Computed properties of Si2Ge2SSe7 (Cm)

This crystal was modelled from Sn2Ge2SSe7 (Cm; itself made from SnSe2 by substitution) by replacing Sn by Si.

rev-vdW-DF2: plane-wave DFT (VASP), gave the structure
r2SCAN+rVV10: meta-GGA DFT (VASP), at the rev-vdW-DF2 geometry

Computing times, on virtual CPUs of a shared server
Method | k-points | One run
rev-vdW-DF2 (VASP) | 8×5×8 | 3.4 min on 8 CPUs
r2SCAN+rVV10 (VASP) | 8×5×8 | 5 min on 6 CPUs
One run is the wall time to compute the 12-atom cell from scratch, at fixed geometry with those k-points, plus any analysis of its bands, orbitals and charges, which differs between methods.

The density of states is a broadened average over interpolated bands, and can be 20% or more from the value at the Fermi level itself. The orbitals' densities at the program's own Fermi level add up to more than the rev-vdW-DF2 density of states. Two such values in three are over 10% too low, and some by half. The formation energy's elemental references include the S8 molecule.

Property | Method and value
Formation energy (eV/atom) | rev-vdW-DF2 gives −0.250
Volume per atom (Å³) | rev-vdW-DF2 gives 22.04
Density of states within 0.4 eV of E_F (states/eV per atom) | rev-vdW-DF2 gives 0.23, r2SCAN+rVV10 gives 0.16

It has no band gap in rev-vdW-DF2, and the states at the Fermi level are mainly Se p.

{"space_group": "Cm (No. 8)", "abc_angstrom": [25.154, 3.512, 6.166], "angles": [90, 103.86, 90], "sites": [["S", "2a", 0.6931, 0, 0.0076], ["Ge", "2a", 0.5014, 0, 0.5029], ["Ge", "2a", 0.248, 0, 0.243], ["Se", "2a", 0.3089, 0, 0.9643], ["Se", "2a", 0.9394, 0, 0.2592], ["Se", "2a", 0.8087, 0, 0.4877], ["Se", "2a", 0.4402, 0, 0.7841], ["Se", "2a", 0.5616, 0, 0.2176], ["Se", "2a", 0.1873, 0, 0.5321], ["Se", "2a", 0.0628, 0, 0.7479], ["Si", "2a", 0.0007, 0, 0.0016], ["Si", "2a", 0.7478, 0, 0.7521]]}